Relaxed structures: Pb3ZrTi2O9

In Pb3ZrTi2O9, every Zr atom was replaced by Sn or Hf. Each began in the structure of Pb3ZrTi2O9, and the atoms and the lattice relaxed within its symmetry.

Pb3SnTi2O9 (Cm), relaxed in PBEsol (VASP):
{"group": "Cm", "cell": {"a": 9.944, "b": 5.6, "c": 6.918, "beta": 91.64}, "sites": [["O", "2a", 0.0041, 0.5, 0.9709], ["O", "2a", 0.1703, 0, 0.3225], ["O", "2a", 0.3376, 0.5, 0.6678], ["O", "4b", 0.0865, 0.2492, 0.6571], ["O", "4b", 0.2439, 0.2542, 0.9951], ["O", "4b", 0.4156, 0.2609, 0.3388], ["Pb", "2a", 0.034, 0, 0.9581], ["Pb", "2a", 0.2069, 0.5, 0.3123], ["Pb", "2a", 0.3778, 0, 0.6507], ["Sn", "2a", 0.3507, 0, 0.152], ["Ti", "2a", 0.0274, 0, 0.4794], ["Ti", "2a", 0.1895, 0.5, 0.8141]]}
